Relaxed structures: Y2NBr3

Hydrostatic pressure was applied to Y2NBr3. The atoms and the lattice relaxed at each pressure.

Y2NBr3 (Ibam), unstable to distortion according to a learned potential, relaxed in PBEsol (VASP):
{"group": "Ibam", "cell": {"a": 6.876, "b": 13.347, "c": 6.146}, "sites": [["Br", "4b", 0, 0.5, 0.25], ["Br", "8j", 0.1762, 0.2055, 0.5], ["N", "4a", 0, 0, 0.25], ["Y", "8j", 0.1639, 0.0876, 0]]}

Y2NBr3 (Ibam), at 1.5 GPa, relaxed in r2SCAN (VASP):
{"group": "Ibam", "cell": {"a": 6.924, "b": 13.306, "c": 6.197}, "sites": [["Br", "4b", 0, 0.5, 0.25], ["Br", "8j", 0.1739, 0.2069, 0.5], ["N", "4a", 0, 0, 0.25], ["Y", "8j", 0.1643, 0.0874, 0]]}

Y2NBr3 (Ibam), at 1.5 GPa, relaxed in PBEsol (VASP):
{"group": "Ibam", "cell": {"a": 6.808, "b": 13.234, "c": 6.101}, "sites": [["Br", "4b", 0, 0.5, 0.25], ["Br", "8j", 0.1809, 0.2041, 0.5], ["N", "4a", 0, 0, 0.25], ["Y", "8j", 0.1652, 0.0882, 0]]}

Y2NBr3 (Ibam), at 3 GPa, relaxed in r2SCAN (VASP):
{"group": "Ibam", "cell": {"a": 6.861, "b": 13.208, "c": 6.154}, "sites": [["Br", "4b", 0, 0.5, 0.25], ["Br", "8j", 0.1781, 0.2055, 0.5], ["N", "4a", 0, 0, 0.25], ["Y", "8j", 0.1655, 0.0879, 0]]}

Y2NBr3 (Ibam), at 3 GPa, relaxed in PBEsol (VASP):
{"group": "Ibam", "cell": {"a": 6.742, "b": 13.142, "c": 6.059}, "sites": [["Br", "4b", 0, 0.5, 0.25], ["Br", "8j", 0.1857, 0.2027, 0.5], ["N", "4a", 0, 0, 0.25], ["Y", "8j", 0.1663, 0.0888, 0]]}

Y2NBr3 (Ibam), at 4.5 GPa, relaxed in r2SCAN (VASP):
{"group": "Ibam", "cell": {"a": 6.802, "b": 13.125, "c": 6.113}, "sites": [["Br", "4b", 0, 0.5, 0.25], ["Br", "8j", 0.1821, 0.2041, 0.5], ["N", "4a", 0, 0, 0.25], ["Y", "8j", 0.1665, 0.0884, 0]]}

Y2NBr3 (Ibam), at 4.5 GPa, relaxed in PBEsol (VASP):
{"group": "Ibam", "cell": {"a": 6.681, "b": 13.063, "c": 6.02}, "sites": [["Br", "4b", 0, 0.5, 0.25], ["Br", "8j", 0.1901, 0.2014, 0.5], ["N", "4a", 0, 0, 0.25], ["Y", "8j", 0.1673, 0.0894, 0]]}
